Relaxed structures: CuIn2AsSe2

Films of CuIn2AsSe2 with (100) faces were cut to different thicknesses. Each has the bulk's composition, and bare surfaces. Indices refer to the conventional cell of the ordered crystal (I-4m2). The in-plane lattice was held at the bulk's, and all atoms relaxed.

CuIn2AsSe2 (I-4m2), relaxed in r2SCAN+D4:
{"group": "I-4m2", "cell": {"a": 4.194, "c": 17.461}, "sites": [["As", "2c", 0, 0.5, 0.25], ["Cu", "2a", 0, 0, 0], ["In", "4e", 0, 0, 0.339], ["Se", "4f", 0, 0.5, 0.5702]]}

The (100) surface of CuIn2AsSe2 (I-4m2), 4.2 Å film, relaxed in r2SCAN:
12
Lattice="17.5248 0 0 0 4.2102 0 0 0 15.0913" pbc="T T F"
Se 1.615 0 5.356
As 13.004 0 6.625
In 2.38 2.105 6.674
Se 8.045 0 7.045
Cu 0.029 0 7.147
In 14.358 2.105 7.393
In 5.596 0 7.699
Cu 8.791 2.105 7.944
Se 16.808 2.105 8.046
In 11.142 0 8.417
As 4.242 2.105 8.466
Se 10.377 2.105 9.736

The (100) surface of CuIn2AsSe2 (I-4m2), 4.2 Å film, relaxed in PBEsol:
12
Lattice="17.4163 0 0 0 4.1858 0 0 0 15.0913" pbc="T T F"
Se 1.599 0 5.351
As 12.919 0 6.607
In 2.326 2.093 6.707
Se 8.017 0 7.031
Cu 0.055 0 7.154
In 14.271 2.093 7.399
In 5.563 0 7.692
Cu 8.763 2.093 7.938
Se 16.726 2.093 8.06
In 11.034 0 8.384
As 4.211 2.093 8.485
Se 10.307 2.093 9.741

The (100) surface of CuIn2AsSe2 (I-4m2), 6.3 Å film, relaxed in r2SCAN:
18
Lattice="17.5248 0 0 0 4.2102 0 0 0 17.1825" pbc="T T F"
As 13.119 0 6.186
Se 1.23 0 6.346
Se 7.555 0 6.367
In 14.46 2.105 6.827
In 2.664 2.105 6.856
Cu 8.412 2.105 7.022
Cu 0.25 0 8.591
In 6.314 0 8.591
In 11.865 0 8.591
As 4.593 2.105 8.591
Se 10.231 2.105 8.591
Se 16.448 2.105 8.591
Cu 8.412 2.105 10.161
In 2.664 2.105 10.327
In 14.46 2.105 10.356
Se 1.23 0 10.836
Se 7.555 0 10.816
As 13.119 0 10.997

The (100) surface of CuIn2AsSe2 (I-4m2), 6.3 Å film, relaxed in PBEsol:
18
Lattice="17.4163 0 0 0 4.1858 0 0 0 17.1825" pbc="T T F"
As 13.036 0 6.185
Se 1.181 0 6.353
Se 7.535 0 6.371
In 2.609 2.093 6.9
In 14.378 2.093 6.854
Cu 8.353 2.093 7.054
Cu 0.275 0 8.591
In 6.291 0 8.591
In 11.811 0 8.591
As 4.576 2.093 8.591
Se 10.165 2.093 8.591
Se 16.381 2.093 8.591
Cu 8.353 2.093 10.129
In 2.609 2.093 10.282
In 14.378 2.093 10.328
Se 1.181 0 10.829
Se 7.535 0 10.812
As 13.036 0 10.997

The (100) surface of CuIn2AsSe2 (I-4m2), 8.4 Å film, relaxed in r2SCAN:
24
Lattice="17.5248 0 0 0 4.2102 0 0 0 19.2738" pbc="T T F"
As 13.447 0 6.042
Se 7.473 0 6.244
Se 1.108 0 6.45
Cu 8.296 2.105 6.895
In 14.622 2.105 7.021
In 2.296 2.105 7.381
In 11.83 0 8.135
In 5.98 0 8.281
Se 10.213 2.105 8.379
Cu 0.252 0 8.76
As 4.436 2.105 8.797
Se 16.434 2.105 8.875
Se 7.672 0 10.398
As 13.198 0 10.477
Cu 9.014 2.105 10.513
Se 1.451 0 10.895
In 14.742 2.105 10.992
In 3.068 2.105 11.138
In 11.059 0 11.893
In 5.86 0 12.253
Cu 17.059 0 12.378
Se 9.87 2.105 12.824
Se 16.236 2.105 13.03
As 4.684 2.105 13.231

The (100) surface of CuIn2AsSe2 (I-4m2), 8.4 Å film, relaxed in PBEsol:
24
Lattice="17.4163 0 0 0 4.1858 0 0 0 19.2738" pbc="T T F"
As 13.379 0 6.036
Se 7.453 0 6.271
Se 1.07 0 6.448
Cu 8.246 2.093 6.934
In 14.545 2.093 7.046
In 2.209 2.093 7.469
In 11.769 0 8.126
In 5.937 0 8.297
Se 10.139 2.093 8.392
Cu 0.274 0 8.754
As 4.4 2.093 8.816
Se 16.367 2.093 8.889
Se 7.659 0 10.384
As 13.109 0 10.457
Cu 8.982 2.093 10.52
Se 1.431 0 10.882
In 14.645 2.093 10.977
In 3.061 2.093 11.148
In 10.917 0 11.805
In 5.837 0 12.228
Cu 16.954 0 12.34
Se 9.778 2.093 12.825
Se 16.161 2.093 13.003
As 4.671 2.093 13.237

The (100) surface of CuIn2AsSe2 (I-4m2), 8.4 Å film, relaxed in r2SCAN+D4:
24
Lattice="17.4588 0 0 0 4.1944 0 0 0 19.2738" pbc="T T F"
As 13.401 0 6.038
Se 7.447 0 6.243
Se 1.093 0 6.439
Cu 8.27 2.097 6.91
In 14.577 2.097 7.023
In 2.262 2.097 7.406
In 11.796 0 8.134
In 5.953 0 8.275
Se 10.179 2.097 8.388
Cu 0.258 0 8.755
As 4.414 2.097 8.799
Se 16.375 2.097 8.885
Se 7.645 0 10.389
As 13.144 0 10.475
Cu 8.987 2.097 10.518
Se 1.45 0 10.886
In 14.683 2.097 10.999
In 3.066 2.097 11.14
In 10.991 0 11.868
In 5.848 0 12.25
Cu 16.999 0 12.364
Se 9.822 2.097 12.835
Se 16.176 2.097 13.031
As 4.671 2.097 13.236
